Relaxed structures: Mn5Co6Si

Biaxial strain was applied to Mn5Co6Si in the (001) plane. Positive strain is tensile. Indices refer to the conventional cell of the ordered crystal (Immm). The atoms and the rest of the lattice relaxed, so that the only stress is the imposed one.

Mn5Co6Si (Immm), +1.5% biaxial strain in the (001) plane, spin-polarized, relaxed in PBEsol (Quantum ESPRESSO):
{"group": "Immm", "cell": {"a": 4.012, "b": 5.687, "c": 11.755}, "sites": [["Co", "4h", 0, 0.2471, 0.5], ["Co", "8l", 0, 0.2523, 0.1658], ["Mn", "2a", 0, 0, 0], ["Mn", "4i", 0, 0, 0.3333], ["Mn", "4j", 0, 0.5, 0.3338], ["Si", "2d", 0, 0.5, 0]]}

Mn5Co6Si (Immm), +3% biaxial strain in the (001) plane, spin-polarized, relaxed in PBEsol (Quantum ESPRESSO):
{"group": "Immm", "cell": {"a": 4.071, "b": 5.771, "c": 11.63}, "sites": [["Co", "4h", 0, 0.2475, 0.5], ["Co", "8l", 0, 0.2529, 0.1656], ["Mn", "2a", 0, 0, 0], ["Mn", "4i", 0, 0, 0.3332], ["Mn", "4j", 0, 0.5, 0.3339], ["Si", "2d", 0, 0.5, 0]]}

Mn5Co6Si (Immm), +4.5% biaxial strain in the (001) plane, spin-polarized, relaxed in PBEsol (Quantum ESPRESSO):
{"group": "Immm", "cell": {"a": 4.13, "b": 5.855, "c": 11.501}, "sites": [["Co", "4h", 0, 0.2478, 0.5], ["Co", "8l", 0, 0.2536, 0.1655], ["Mn", "2a", 0, 0, 0], ["Mn", "4i", 0, 0, 0.3331], ["Mn", "4j", 0, 0.5, 0.334], ["Si", "2d", 0, 0.5, 0]]}

Mn5Co6Si (Immm), +4.5% biaxial strain in the (001) plane, other dimensions held, spin-polarized, relaxed in PBEsol (Quantum ESPRESSO):
{"group": "Immm", "cell": {"a": 4.13, "b": 5.855, "c": 11.876}, "sites": [["Co", "4h", 0, 0.2468, 0.5], ["Co", "8l", 0, 0.2532, 0.1655], ["Mn", "2a", 0, 0, 0], ["Mn", "4i", 0, 0, 0.3331], ["Mn", "4j", 0, 0.5, 0.3339], ["Si", "2d", 0, 0.5, 0]]}
